Crystal record: Sr2AgO4 (I4/mmm)

The starting structure is that of Sr2CuO4 (I4/mmm), with Cu replaced by Ag.

Method
Structure relaxed by PBE in the program VASP. Relaxed separately: the machine-learned potential SevenNet-l3i5.

Computing times, on virtual CPUs of a shared server
Method | k-points | One run
PBE (VASP) | 10×10×10 | 3.5 min on 1 CPU
SevenNet-l3i5 | n/a | under 1 s on 1 CPU
One run is the wall time to compute the 7-atom cell from scratch, at fixed geometry with those k-points, plus any analysis of its bands, orbitals and charges, which differs between methods.

The density of states is a broadened average over interpolated bands, and can be 20% or more from the value at the Fermi level itself. The orbitals' densities at the program's own Fermi level add up to more than the PBE density of states. Two such values in three are over 10% too low, and some by half.

Structure
The crystal is tetragonal (I4/mmm). Its primitive cell in extended XYZ format, in Å:
7
Lattice="0 -4.0974 0 -4.0974 0 0 2.0487 -2.0487 -6.2335" pbc="T T T"
O 0 -2.049 0
O -2.049 -2.049 -4.182
O 0 -4.097 -2.052
O -2.049 0 0
Sr -2.049 -2.049 -1.758
Sr 0 -4.097 -4.476
Ag 0 0 0

Stability
At 0 K, SevenNet-l3i5 finds it unstable, with imaginary vibration in a supercell of 56 atoms (down to 104i cm⁻¹).

Properties
Property | Method and value
Formation energy (eV/atom) | PBE gives −1.611, SevenNet-l3i5 gives −1.564
Volume per atom (Å³) | PBE gives 14.95, SevenNet-l3i5 gives 15.16
Bulk modulus (GPa) | SevenNet-l3i5 gives 100
Density of states at E_F (states/eV per atom) | PBE gives 0.17

It has no band gap in PBE, and the states at the Fermi level are mainly O p.